Relaxed structures: NbNi2

In NbNi2, every Nb atom was replaced by V or W. Each began in the structure of NbNi2, and the atoms and the lattice relaxed within its symmetry.

NbNi2 (I4/mmm), relaxed in PBEsol (our DFT code):
{"group": "I4/mmm", "cell": {"a": 3.143, "c": 7.778}, "sites": [["Nb", "2a", 0, 0, 0], ["Ni", "4e", 0, 0, 0.3327]]}

NbNi2 (I4/mmm), relaxed in LDA (VASP):
{"group": "I4/mmm", "cell": {"a": 3.12, "c": 7.698}, "sites": [["Nb", "2a", 0, 0, 0], ["Ni", "4e", 0, 0, 0.3325]]}

NbNi2 (I4/mmm), relaxed in r2SCAN+rVV10 (our DFT code):
{"group": "I4/mmm", "cell": {"a": 3.15, "c": 7.788}, "sites": [["Nb", "2a", 0, 0, 0], ["Ni", "4e", 0, 0, 0.3327]]}

NbNi2 (I4/mmm), relaxed in MS-PBEl (VASP):
{"group": "I4/mmm", "cell": {"a": 3.157, "c": 7.794}, "sites": [["Nb", "2a", 0, 0, 0], ["Ni", "4e", 0, 0, 0.3329]]}

NbNi2 (I4/mmm), relaxed in HSE06 (our DFT code):
{"group": "I4/mmm", "cell": {"a": 3.155, "c": 7.763}, "sites": [["Nb", "2a", 0, 0, 0], ["Ni", "4e", 0, 0, 0.3339]]}

NbNi2 (I4/mmm), relaxed in WC (SIESTA):
{"group": "I4/mmm", "cell": {"a": 3.132, "c": 7.784}, "sites": [["Nb", "2a", 0, 0, 0], ["Ni", "4e", 0, 0, 0.3319]]}

VNi2 (I4/mmm), unstable to distortion according to a learned potential, relaxed in r2SCAN (our DFT code):
{"group": "I4/mmm", "cell": {"a": 2.982, "c": 7.614}, "sites": [["Ni", "4e", 0, 0, 0.3364], ["V", "2a", 0, 0, 0]]}

VNi2 (I4/mmm), unstable to distortion according to a learned potential, relaxed in PBEsol (our DFT code):
{"group": "I4/mmm", "cell": {"a": 2.974, "c": 7.583}, "sites": [["Ni", "4e", 0, 0, 0.3362], ["V", "2a", 0, 0, 0]]}

VNi2 (I4/mmm), unstable to distortion according to a learned potential, relaxed in LDA (VASP):
{"group": "I4/mmm", "cell": {"a": 2.949, "c": 7.494}, "sites": [["Ni", "4e", 0, 0, 0.3359], ["V", "2a", 0, 0, 0]]}

VNi2 (I4/mmm), unstable to distortion according to a learned potential, relaxed in r2SCAN+rVV10 (our DFT code):
{"group": "I4/mmm", "cell": {"a": 2.973, "c": 7.594}, "sites": [["Ni", "4e", 0, 0, 0.3362], ["V", "2a", 0, 0, 0]]}

VNi2 (I4/mmm), unstable to distortion according to a learned potential, relaxed in MS-PBEl (VASP):
{"group": "I4/mmm", "cell": {"a": 2.988, "c": 7.596}, "sites": [["Ni", "4e", 0, 0, 0.3355], ["V", "2a", 0, 0, 0]]}

VNi2 (I4/mmm), unstable to distortion according to a learned potential, relaxed in HSE06 (our DFT code):
{"group": "I4/mmm", "cell": {"a": 2.979, "c": 7.561}, "sites": [["Ni", "4e", 0, 0, 0.3369], ["V", "2a", 0, 0, 0]]}

WNi2 (I4/mmm), unstable to distortion according to a learned potential, relaxed in r2SCAN (our DFT code) (doubtful):
{"group": "I4/mmm", "cell": {"a": 3.069, "c": 7.754}, "sites": [["Ni", "4e", 0, 0, 0.328], ["W", "2a", 0, 0, 0]]}

WNi2 (I4/mmm), unstable to distortion according to a learned potential, relaxed in PBEsol (our DFT code):
{"group": "I4/mmm", "cell": {"a": 3.059, "c": 7.738}, "sites": [["Ni", "4e", 0, 0, 0.3279], ["W", "2a", 0, 0, 0]]}

WNi2 (I4/mmm), unstable to distortion according to a learned potential, relaxed in LDA (VASP):
{"group": "I4/mmm", "cell": {"a": 3.038, "c": 7.687}, "sites": [["Ni", "4e", 0, 0, 0.3272], ["W", "2a", 0, 0, 0]]}

WNi2 (I4/mmm), unstable to distortion according to a learned potential, relaxed in r2SCAN+rVV10 (our DFT code):
{"group": "I4/mmm", "cell": {"a": 3.059, "c": 7.737}, "sites": [["Ni", "4e", 0, 0, 0.3278], ["W", "2a", 0, 0, 0]]}

WNi2 (I4/mmm), unstable to distortion according to a learned potential, relaxed in MS-PBEl (VASP):
{"group": "I4/mmm", "cell": {"a": 3.063, "c": 7.757}, "sites": [["Ni", "4e", 0, 0, 0.3274], ["W", "2a", 0, 0, 0]]}

WNi2 (I4/mmm), unstable to distortion according to a learned potential, relaxed in HSE06 (our DFT code):
{"group": "I4/mmm", "cell": {"a": 3.067, "c": 7.701}, "sites": [["Ni", "4e", 0, 0, 0.3274], ["W", "2a", 0, 0, 0]]}

WNi2 (I4/mmm), unstable to distortion according to a learned potential, relaxed in WC (SIESTA):
{"group": "I4/mmm", "cell": {"a": 3.054, "c": 7.768}, "sites": [["Ni", "4e", 0, 0, 0.3275], ["W", "2a", 0, 0, 0]]}

WNi2 (I4/mmm), held on the lattice of NbNi2, relaxed in r2SCAN (our DFT code):
{"group": "I4/mmm", "cell": {"a": 3.16, "c": 7.807}, "sites": [["Ni", "4e", 0, 0, 0.3296], ["W", "2a", 0, 0, 0]]}

WNi2 (I4/mmm), held on the lattice of NbNi2, relaxed in PBEsol (our DFT code):
{"group": "I4/mmm", "cell": {"a": 3.143, "c": 7.778}, "sites": [["Ni", "4e", 0, 0, 0.3295], ["W", "2a", 0, 0, 0]]}

WNi2 (I4/mmm), held on the lattice of NbNi2, relaxed in LDA (VASP):
{"group": "I4/mmm", "cell": {"a": 3.12, "c": 7.697}, "sites": [["Ni", "4e", 0, 0, 0.329], ["W", "2a", 0, 0, 0]]}

WNi2 (I4/mmm), held on the lattice of NbNi2, relaxed in r2SCAN+rVV10 (our DFT code):
{"group": "I4/mmm", "cell": {"a": 3.15, "c": 7.788}, "sites": [["Ni", "4e", 0, 0, 0.3294], ["W", "2a", 0, 0, 0]]}

WNi2 (I4/mmm), held on the lattice of NbNi2, relaxed in MS-PBEl (VASP):
{"group": "I4/mmm", "cell": {"a": 3.157, "c": 7.794}, "sites": [["Ni", "4e", 0, 0, 0.3289], ["W", "2a", 0, 0, 0]]}

WNi2 (I4/mmm), held on the lattice of NbNi2, relaxed in HSE06 (our DFT code):
{"group": "I4/mmm", "cell": {"a": 3.155, "c": 7.764}, "sites": [["Ni", "4e", 0, 0, 0.3285], ["W", "2a", 0, 0, 0]]}
